YRu4P12 (Im-3)

The starting structure is a calculated one from the Materials Cloud three-dimensional crystals database, as copied in the data set Massive Atomic Diversity.

How was it computed?
Structure relaxed by r2SCAN in the program VASP. Relaxed separately: the machine-learned potential SevenNet-l3i5.

Computing times, on virtual CPUs of a shared Intel Xeon server
Method | k-points | One run
r2SCAN (VASP) | 5×5×5 | not given
r2SCAN (GPAW) | 5×5×5 | 7.3 min on 8 CPUs
TPSS (VASP) | 5×5×5 | not given
SevenNet-l3i5 | n/a | under 1 s on 1 CPU
One run is the wall time to compute the 17-atom cell from scratch, at fixed geometry with those k-points, plus any analysis of its bands, orbitals and charges, which differs between methods.

The formation energy's elemental references include orthorhombic P. The density of states is a broadened average over interpolated bands, and can be 20% or more from the value at the Fermi level itself.

Where are the atoms?
{"space_group": "Im-3 (No. 204)", "abc_angstrom": [8.045, 8.045, 8.045], "angles": [90, 90, 90], "sites": [["P", "24g", 0, 0.3573, 0.1424], ["Y", "2a", 0, 0, 0], ["Ru", "8c", 0.25, 0.25, 0.25]]}

What does the calculation predict?
Method | Formation energy (eV/atom) | Volume per atom (Å³) | Bulk modulus (GPa) | Density of states within 0.4 eV of E_F (states/eV per atom)
r2SCAN | −0.719 | 15.32 | n/a | 0.18
SevenNet-l3i5 | −0.680 | 15.54 | 165 | n/a

It has no band gap in r2SCAN, and the states at the Fermi level are mainly P p and Ru d.

What has been measured?
The measured lattice constant a is 8.029 Å (quoted by Uzunok et al., 2018; one of 2 reports), while r2SCAN gives 8.045 Å. The measured volume per atom is 15.22 Å³ (quoted by Uzunok et al., 2018), while r2SCAN gives 15.32 Å³.

What is known of its stability?
At 0 K, SevenNet-l3i5 finds no imaginary vibration at the zone centre.